Relaxed structures: MgSiP2

Hydrostatic pressure was applied to MgSiP2. The atoms and the lattice relaxed at each pressure.

MgSiP2 (I-42d), relaxed in BEEF-vdW (VASP):
{"group": "I-42d", "cell": {"a": 5.734, "c": 10.281}, "sites": [["Mg", "4a", 0, 0, 0], ["P", "8d", 0.2081, 0.75, 0.625], ["Si", "4b", 0, 0, 0.5]]}

MgSiP2 (I-42d), at 0.5 GPa, relaxed in r2SCAN (VASP):
{"group": "I-42d", "cell": {"a": 5.705, "c": 10.15}, "sites": [["Mg", "4a", 0, 0, 0], ["P", "8d", 0.2075, 0.75, 0.625], ["Si", "4b", 0, 0, 0.5]]}

MgSiP2 (I-42d), at 0.5 GPa, relaxed in PBEsol (VASP):
{"group": "I-42d", "cell": {"a": 5.728, "c": 10.032}, "sites": [["Mg", "4a", 0, 0, 0], ["P", "8d", 0.2076, 0.75, 0.625], ["Si", "4b", 0, 0, 0.5]]}

MgSiP2 (I-42d), at 0.5 GPa, relaxed in BEEF-vdW (VASP):
{"group": "I-42d", "cell": {"a": 5.725, "c": 10.245}, "sites": [["Mg", "4a", 0, 0, 0], ["P", "8d", 0.2083, 0.75, 0.625], ["Si", "4b", 0, 0, 0.5]]}

MgSiP2 (I-42d), at 0.5 GPa, relaxed in PBEsol+D3(BJ) (GPAW):
{"group": "I-42d", "cell": {"a": 5.708, "c": 9.845}, "sites": [["Mg", "4a", 0, 0, 0], ["P", "8d", 0.209, 0.75, 0.625], ["Si", "4b", 0, 0, 0.5]]}

MgSiP2 (I-42d), at 1 GPa, relaxed in r2SCAN (VASP):
{"group": "I-42d", "cell": {"a": 5.697, "c": 10.116}, "sites": [["Mg", "4a", 0, 0, 0], ["P", "8d", 0.2077, 0.75, 0.625], ["Si", "4b", 0, 0, 0.5]]}

MgSiP2 (I-42d), at 1 GPa, relaxed in PBEsol (VASP):
{"group": "I-42d", "cell": {"a": 5.722, "c": 9.986}, "sites": [["Mg", "4a", 0, 0, 0], ["P", "8d", 0.2078, 0.75, 0.625], ["Si", "4b", 0, 0, 0.5]]}

MgSiP2 (I-42d), at 1 GPa, relaxed in BEEF-vdW (VASP):
{"group": "I-42d", "cell": {"a": 5.716, "c": 10.209}, "sites": [["Mg", "4a", 0, 0, 0], ["P", "8d", 0.2085, 0.75, 0.625], ["Si", "4b", 0, 0, 0.5]]}

MgSiP2 (I-42d), at 1 GPa, relaxed in PBEsol+D3(BJ) (GPAW):
{"group": "I-42d", "cell": {"a": 5.706, "c": 9.785}, "sites": [["Mg", "4a", 0, 0, 0], ["P", "8d", 0.2092, 0.75, 0.625], ["Si", "4b", 0, 0, 0.5]]}

MgSiP2 (I-42d), at 1.5 GPa, relaxed in r2SCAN (VASP):
{"group": "I-42d", "cell": {"a": 5.69, "c": 10.081}, "sites": [["Mg", "4a", 0, 0, 0], ["P", "8d", 0.2079, 0.75, 0.625], ["Si", "4b", 0, 0, 0.5]]}

MgSiP2 (I-42d), at 1.5 GPa, relaxed in PBEsol (VASP):
{"group": "I-42d", "cell": {"a": 5.717, "c": 9.939}, "sites": [["Mg", "4a", 0, 0, 0], ["P", "8d", 0.2081, 0.75, 0.625], ["Si", "4b", 0, 0, 0.5]]}

MgSiP2 (I-42d), at 1.5 GPa, relaxed in BEEF-vdW (VASP):
{"group": "I-42d", "cell": {"a": 5.708, "c": 10.173}, "sites": [["Mg", "4a", 0, 0, 0], ["P", "8d", 0.2087, 0.75, 0.625], ["Si", "4b", 0, 0, 0.5]]}

MgSiP2 (I-42d), at 1.5 GPa, relaxed in PBEsol+D3(BJ) (GPAW):
{"group": "I-42d", "cell": {"a": 5.706, "c": 9.721}, "sites": [["Mg", "4a", 0, 0, 0], ["P", "8d", 0.2094, 0.75, 0.625], ["Si", "4b", 0, 0, 0.5]]}
